Relaxed structures: Bi4V2O11

In Bi4V2O11, one Bi atom in 8 (site 2 of 2) was replaced by Mg, As or Zr. All runs used one cell of 34 atoms, in which the atoms and the lattice relaxed.

Bi4V2O11 (P-1), relaxed in r2SCAN+rVV10:
{"group": "P-1", "cell": {"a": 5.622, "b": 5.628, "c": 8.115, "alpha": 87.0, "beta": 72.32, "gamma": 86.12}, "sites": [["Bi", "2i", 0.0852, 0.2634, 0.3431], ["Bi", "2i", 0.461, 0.2466, 0.6622], ["O", "1a", 0, 0, 0], ["O", "2i", 0.1931, 0.5578, 0.8563], ["O", "2i", 0.2391, 0.9887, 0.5097], ["O", "2i", 0.2583, 0.4885, 0.4895], ["O", "2i", 0.2658, 0.6589, 0.1713], ["O", "2i", 0.4852, 0.1169, 0.1496], ["V", "2i", 0.2458, 0.7687, 0.9757]]}

Mg substituting for Bi (site 2 of 2) in Bi4V2O11 (P-1), 1 in 8, spin-polarized, relaxed in HSE06:
34
Lattice="-5.1571 5.6271 0.1484 -6.1633 -5.7155 -0.0427 -0.0648 -3.1281 7.6175" pbc="T T T"
V -4.614 -1.639 0.345
O -5.953 -0.439 0.292
V -10.131 -1.008 0.442
O -3.356 -0.92 1.124
O -8.098 -3.99 1.155
O -6.869 2.087 1.234
O -5.145 -2.876 1.322
O -9.301 0.147 1.272
O -4.356 3.485 1.645
Bi -1.408 -1.828 2.485
Bi -3.856 1.445 2.578
Bi -7.156 -1.738 2.721
Mg -4.61 -4.363 2.775
O -3.046 -3.13 3.577
O -8.64 -3.135 3.735
O -5.684 -0.28 3.697
O -5.993 -5.678 3.754
O -5.47 2.461 3.949
O -5.846 -2.961 4
O -8.38 -0.277 3.951
O -2.771 -0.151 4.055
Bi -4.26 -1.611 4.762
Bi -6.935 1.127 4.955
Bi -7.433 -4.566 5.064
Bi -9.884 -1.298 5.169
O -2.801 -2.444 6.318
O -6.839 -6.511 6.43
O -4.268 -5.2 6.353
O -7.78 -2.036 6.393
O -5.298 -1.109 6.667
O -9.33 -4.668 6.78
V -1.523 -1.956 7.311
O -0.463 -3.377 7.423
V -6.556 -1.914 7.47

Mg substituting for Bi (site 2 of 2) in Bi4V2O11 (P-1), 1 in 8, spin-polarized, relaxed in PBEsol:
34
Lattice="-5.1435 5.5779 0.1189 -6.0907 -5.6142 -0.0258 -0.0422 -3.1183 7.5611" pbc="T T T"
V -4.545 -1.592 0.335
O -5.935 -0.44 0.304
V -10.022 -0.997 0.361
O -3.319 -0.81 1.159
O -9.128 0.153 1.162
O -6.928 2.088 1.23
O -7.962 -3.876 1.257
O -5.06 -2.872 1.299
O -4.315 3.444 1.587
Bi -1.346 -1.656 2.539
Bi -7.112 -1.731 2.621
Bi -3.91 1.362 2.557
Mg -4.511 -4.34 2.728
O -5.959 -5.669 3.639
O -3.02 -3.069 3.59
O -5.61 -0.227 3.629
O -8.621 -3.036 3.756
O -8.339 -0.241 3.854
O -5.805 -2.953 3.951
O -2.712 -0.162 3.957
O -5.415 2.506 3.984
Bi -4.238 -1.582 4.762
Bi -6.936 1.136 4.961
Bi -7.34 -4.438 5.063
Bi -9.807 -1.361 5.09
O -4.119 -5.099 6.286
O -2.772 -2.413 6.325
O -7.742 -2.056 6.263
O -6.704 -6.369 6.435
O -9.226 -4.694 6.6
O -5.276 -1.036 6.685
O -0.418 -3.368 7.347
V -1.467 -1.927 7.303
V -6.55 -1.901 7.431

Mg substituting for Bi (site 2 of 2) in Bi4V2O11 (P-1), 1 in 8, spin-polarized, relaxed in r2SCAN:
34
Lattice="-5.1703 5.6096 0.1511 -6.1218 -5.6455 -0.0348 -0.0578 -3.1067 7.5587" pbc="T T T"
V -4.596 -1.604 0.332
O -5.98 -0.44 0.301
V -10.071 -0.972 0.396
O -3.354 -0.848 1.141
O -9.208 0.207 1.183
O -8.026 -3.936 1.25
O -5.109 -2.877 1.298
O -6.9 2.104 1.258
O -4.296 3.493 1.643
Bi -1.367 -1.684 2.523
Bi -3.909 1.418 2.565
Mg -4.558 -4.34 2.73
Bi -7.162 -1.716 2.66
O -3.043 -3.078 3.574
O -5.989 -5.674 3.664
O -5.672 -0.238 3.661
O -8.657 -3.058 3.762
O -8.398 -0.23 3.88
O -5.841 -2.949 3.952
O -2.735 -0.16 3.986
O -5.472 2.513 3.98
Bi -4.262 -1.586 4.756
Bi -6.966 1.15 4.956
Bi -7.382 -4.472 5.056
Bi -9.857 -1.317 5.131
O -4.221 -5.102 6.266
O -2.799 -2.417 6.314
O -7.749 -1.958 6.275
O -6.778 -6.41 6.433
O -9.291 -4.634 6.632
O -5.254 -1.051 6.704
V -1.505 -1.938 7.305
O -0.455 -3.38 7.368
V -6.562 -1.868 7.441

Mg substituting for Bi (site 2 of 2) in Bi4V2O11 (P-1), 1 in 8, spin-polarized, relaxed in r2SCAN+rVV10:
34
Lattice="-5.157 5.589 0.166 -6.0691 -5.5908 -0.0369 -0.0577 -3.073 7.483" pbc="T T T"
V -4.571 -1.582 0.316
O -5.975 -0.439 0.295
V -9.993 -0.939 0.378
O -3.345 -0.818 1.145
O -9.119 0.256 1.126
O -7.945 -3.9 1.286
O -5.073 -2.87 1.263
O -6.876 2.096 1.291
O -4.232 3.503 1.656
Bi -1.36 -1.62 2.513
Bi -7.141 -1.68 2.616
Bi -3.93 1.414 2.554
Mg -4.511 -4.301 2.688
O -5.949 -5.623 3.605
O -3.027 -3.032 3.551
O -5.644 -0.202 3.634
O -8.619 -3.003 3.751
O -8.368 -0.196 3.829
O -5.806 -2.907 3.904
O -2.709 -0.155 3.941
O -5.448 2.541 3.986
Bi -4.243 -1.555 4.731
Bi -6.954 1.164 4.947
Bi -7.315 -4.4 5.021
Bi -9.81 -1.309 5.089
O -4.184 -5.019 6.174
O -7.687 -1.87 6.183
O -2.798 -2.392 6.28
O -6.721 -6.336 6.381
O -9.237 -4.579 6.521
O -5.2 -1.005 6.703
V -1.496 -1.917 7.26
V -6.534 -1.82 7.391
O -5.616 2.22 7.462

As substituting for Bi (site 2 of 2) in Bi4V2O11 (P-1), 1 in 8, relaxed in HSE06:
34
Lattice="-5.1807 5.5778 0.0998 -6.4134 -5.8689 0.1586 -0.2308 -3.3193 7.8596" pbc="T T T"
O -11.188 -0.052 0.27
V -4.8 -1.439 0.377
V -10.118 -1.472 0.493
O -5.897 -2.361 1.217
O -8.668 -1.067 1.229
O -7.159 1.9 1.339
O -4.451 3.309 1.32
O -3.561 -1.065 1.423
O -8.043 -4.057 1.509
Bi -1.709 -1.916 2.582
Bi -7.502 -2.265 2.728
Bi -4.132 1.208 2.814
As -5.228 -4.898 3.319
O -3.07 -2.972 3.829
O -5.747 -0.451 3.844
O -5.58 2.306 4.027
O -6.423 -5.971 4.11
O -9.135 -3.403 4.106
O -2.95 -0.248 4.101
O -5.802 -3.456 4.218
O -9.07 -0.189 4.341
Bi -4.459 -1.71 5.044
Bi -7.085 0.998 5.026
Bi -8.122 -4.89 5.543
Bi -10.236 -1.683 5.615
O -3.574 0.468 6.642
O -7.286 -6.828 6.678
O -6.37 -0.776 6.729
O -8.371 -2.564 6.758
O -4.498 -5.604 6.892
O -2.424 -3.044 6.975
V -7.048 -1.965 7.64
O -5.825 -3.257 7.714
V -1.289 -2.109 7.685

As substituting for Bi (site 2 of 2) in Bi4V2O11 (P-1), 1 in 8, relaxed in PBEsol:
34
Lattice="-5.1179 5.5737 0.0515 -6.1797 -5.7187 0.1025 -0.1159 -3.2782 7.7902" pbc="T T T"
V -4.559 -1.387 0.282
V -9.885 -1.349 0.381
O -8.447 -0.884 1.133
O -5.574 -2.382 1.184
O -3.341 -0.872 1.331
O -7.03 1.85 1.344
O -4.435 3.27 1.304
O -7.889 -3.879 1.438
Bi -1.578 -1.849 2.586
Bi -7.202 -1.995 2.684
Bi -4.013 1.22 2.719
As -4.913 -4.685 3.183
O -3.009 -2.964 3.8
O -5.599 -0.352 3.767
O -6.13 -5.866 3.88
O -8.781 -3.183 3.993
O -2.776 -0.22 4.007
O -8.719 -0.117 4.126
O -5.379 2.437 4.07
O -5.681 -3.365 4.207
Bi -4.267 -1.58 5.095
Bi -6.948 1.083 5.053
Bi -7.656 -4.657 5.386
Bi -9.963 -1.652 5.386
O -3.432 0.429 6.536
O -6.879 -6.562 6.602
O -6.153 -0.715 6.644
O -4.057 -5.483 6.737
O -8.166 -2.554 6.656
O -2.465 -2.813 6.785
O -5.614 -3.238 7.526
V -1.249 -2.018 7.608
V -6.837 -1.94 7.554
O -11.169 -3.275 7.933

As substituting for Bi (site 2 of 2) in Bi4V2O11 (P-1), 1 in 8, relaxed in r2SCAN:
34
Lattice="-5.1842 5.5878 0.0971 -6.2974 -5.767 0.1243 -0.1742 -3.2751 7.7806" pbc="T T T"
O -11.075 0.088 0.225
V -4.714 -1.392 0.31
V -9.98 -1.322 0.449
O -5.839 -2.352 1.113
O -8.492 -0.902 1.122
O -3.511 -1.025 1.424
O -7.109 1.875 1.401
O -4.399 3.368 1.379
O -8.004 -3.99 1.487
Bi -1.645 -1.843 2.568
Bi -7.353 -2.077 2.703
Bi -4.09 1.258 2.741
As -5.12 -4.8 3.211
O -3.022 -2.909 3.827
O -5.717 -0.444 3.776
O -6.32 -5.902 3.972
O -2.886 -0.196 4.036
O -5.511 2.37 4.042
O -9.011 -3.235 4.051
O -5.738 -3.396 4.17
O -8.965 -0.139 4.195
Bi -4.375 -1.627 5.039
Bi -7.065 1.063 5.025
Bi -7.909 -4.74 5.457
Bi -10.133 -1.667 5.484
O -7.222 -6.701 6.547
O -3.536 0.527 6.548
O -8.248 -2.437 6.633
O -4.319 -5.493 6.744
O -6.257 -0.602 6.758
O -2.411 -3.072 6.916
O -5.692 -3.149 7.573
V -1.284 -2.082 7.625
V -6.941 -1.866 7.589

As substituting for Bi (site 2 of 2) in Bi4V2O11 (P-1), 1 in 8, relaxed in r2SCAN+rVV10:
34
Lattice="-5.1699 5.5827 0.1061 -6.1923 -5.6795 0.0801 -0.1284 -3.2154 7.6705" pbc="T T T"
O -10.95 0.208 0.197
V -4.657 -1.359 0.254
V -9.852 -1.203 0.396
O -5.821 -2.339 0.978
O -8.342 -0.787 1.017
O -3.513 -1.044 1.443
O -7.063 1.849 1.448
O -4.339 3.41 1.405
O -7.952 -3.929 1.46
Bi -1.593 -1.797 2.523
Bi -7.246 -1.948 2.649
Bi -4.044 1.274 2.671
As -4.988 -4.685 3.096
O -5.646 -0.402 3.729
O -6.193 -5.799 3.835
O -2.96 -2.851 3.808
O -8.882 -3.117 3.964
O -2.817 -0.151 3.96
O -5.441 2.422 4.017
O -5.643 -3.31 4.087
O -8.833 -0.083 4.054
Bi -4.286 -1.558 5.003
Bi -7.003 1.104 4.996
Bi -7.731 -4.605 5.34
Bi -10.034 -1.616 5.346
O -7.184 -6.616 6.361
O -3.51 0.619 6.423
O -8.107 -2.294 6.483
O -4.194 -5.363 6.568
O -6.147 -0.458 6.766
O -2.378 -3.089 6.887
O -5.566 -3.032 7.44
V -1.27 -2.041 7.541
V -6.838 -1.769 7.51

Zr substituting for Bi (site 2 of 2) in Bi4V2O11 (P-1), 1 in 8, spin-polarized, relaxed in HSE06:
34
Lattice="-5.2315 5.5908 -0.0074 -6.1879 -5.6216 -0.1338 0.1229 -3.15 7.6873" pbc="T T T"
V -10.248 -1.137 0.119
O -5.986 -0.293 0.101
V -4.541 -1.502 0.185
O -7.987 -3.872 1.088
O -9.357 -0.073 1.082
O -3.409 -0.756 1.187
O -5.129 -2.874 1.288
O -7.463 1.898 1.283
O -4.562 3.266 1.293
Bi -1.432 -1.914 2.458
Bi -6.931 -1.746 2.539
Bi -3.683 1.278 2.507
Zr -4.381 -4.237 2.637
O -5.74 -5.52 3.563
O -8.524 -3.022 3.601
O -3.035 -3.002 3.683
O -5.535 -0.252 3.659
O -8.284 -0.104 3.699
O -5.524 2.517 3.837
O -5.722 -2.946 3.888
O -2.596 -0.131 3.925
Bi -7.39 -4.415 4.935
Bi -4.173 -1.456 4.947
Bi -9.813 -1.22 4.935
Bi -6.832 1.125 4.892
O -3.981 -5.138 6.252
O -6.562 -6.377 6.359
O -7.962 -2.323 6.361
O -2.475 -2.425 6.466
O -3.125 0.722 6.633
O -5.826 -0.859 6.695
V -1.194 -1.927 7.37
O -5.381 2.213 7.404
V -6.778 -1.965 7.476

Zr substituting for Bi (site 2 of 2) in Bi4V2O11 (P-1), 1 in 8, spin-polarized, relaxed in PBEsol:
34
Lattice="-5.1875 5.5243 0.0024 -6.0494 -5.4741 -0.1166 0.1254 -3.0958 7.6446" pbc="T T T"
V -10.011 -1.11 0.099
O -5.818 -0.218 0.05
V -4.518 -1.486 0.164
O -4.967 -2.908 1.127
O -3.354 -0.745 1.12
O -7.819 -3.642 1.173
O -9.017 -0.243 1.205
O -4.645 3.136 1.193
O -7.408 1.858 1.349
Bi -1.375 -1.744 2.494
Bi -6.913 -1.6 2.532
Bi -3.813 1.291 2.514
Zr -4.227 -4.176 2.613
O -5.647 -5.486 3.445
O -8.5 -2.821 3.613
O -2.943 -2.94 3.715
O -5.407 -0.118 3.667
O -5.616 -2.888 3.779
O -8.142 -0.081 3.77
O -2.555 -0.148 3.869
O -5.318 2.649 3.929
Bi -7.236 -4.302 4.929
Bi -9.746 -1.319 4.881
Bi -4.11 -1.378 5.023
Bi -6.779 1.185 5.049
O -3.748 -4.94 6.277
O -6.359 -5.981 6.403
O -7.996 -2.384 6.4
O -2.337 -2.316 6.421
O -3.155 0.571 6.458
O -5.952 -0.706 6.554
V -1.092 -1.759 7.399
O -5.169 2.36 7.408
V -6.773 -1.885 7.455

Zr substituting for Bi (site 2 of 2) in Bi4V2O11 (P-1), 1 in 8, spin-polarized, relaxed in r2SCAN:
34
Lattice="-5.2259 5.5552 0.0011 -6.0939 -5.5044 -0.1294 0.1359 -3.106 7.6623" pbc="T T T"
O -5.868 -0.179 -0.01
V -4.538 -1.489 0.142
V -10.103 -1.113 0.1
O -5.034 -2.952 1.149
O -7.872 -3.698 1.162
O -3.433 -0.758 1.211
O -9.107 -0.221 1.158
O -4.644 3.16 1.186
O -7.436 1.878 1.336
Bi -1.408 -1.775 2.498
Bi -6.946 -1.65 2.523
Bi -3.817 1.255 2.542
Zr -4.262 -4.169 2.58
O -5.657 -5.465 3.472
O -8.516 -2.85 3.61
O -2.982 -2.932 3.698
O -8.163 -0.094 3.742
O -5.412 -0.127 3.694
O -5.661 -2.858 3.821
O -2.563 -0.14 3.906
O -5.417 2.643 3.897
Bi -7.279 -4.309 4.93
Bi -9.763 -1.252 4.887
Bi -4.157 -1.414 5.015
Bi -6.808 1.179 5.01
O -3.828 -4.985 6.214
O -6.434 -6.06 6.41
O -8.008 -2.323 6.386
O -2.367 -2.342 6.49
O -3.139 0.631 6.522
O -5.955 -0.679 6.569
V -1.104 -1.791 7.419
O -5.226 2.34 7.423
V -6.785 -1.869 7.45

Zr substituting for Bi (site 2 of 2) in Bi4V2O11 (P-1), 1 in 8, spin-polarized, relaxed in r2SCAN+rVV10:
34
Lattice="-5.2084 5.5408 0.0185 -6.0203 -5.4407 -0.1217 0.1321 -3.0771 7.6115" pbc="T T T"
O -5.826 -0.138 -0.022
V -4.537 -1.489 0.122
V -9.986 -1.076 0.101
O -4.982 -2.989 1.091
O -4.648 3.141 1.146
O -7.77 -3.662 1.217
O -3.453 -0.768 1.229
O -8.976 -0.247 1.197
O -7.389 1.882 1.371
Bi -1.391 -1.705 2.485
Bi -6.901 -1.566 2.518
Bi -3.833 1.25 2.52
Zr -4.205 -4.125 2.567
O -5.62 -5.423 3.422
O -8.466 -2.766 3.601
O -2.944 -2.879 3.693
O -5.369 -0.083 3.705
O -5.601 -2.812 3.783
O -8.098 -0.055 3.751
O -2.549 -0.128 3.877
O -5.367 2.693 3.895
Bi -7.196 -4.234 4.904
Bi -9.714 -1.248 4.858
Bi -4.125 -1.386 5.022
Bi -6.782 1.225 5.045
O -3.775 -4.87 6.151
O -6.342 -5.899 6.429
O -8.015 -2.292 6.385
O -2.305 -2.282 6.474
O -5.975 -0.625 6.517
O -3.125 0.607 6.458
V -7.069 -7.174 7.29
V -6.773 -1.82 7.424
O -5.152 2.384 7.366
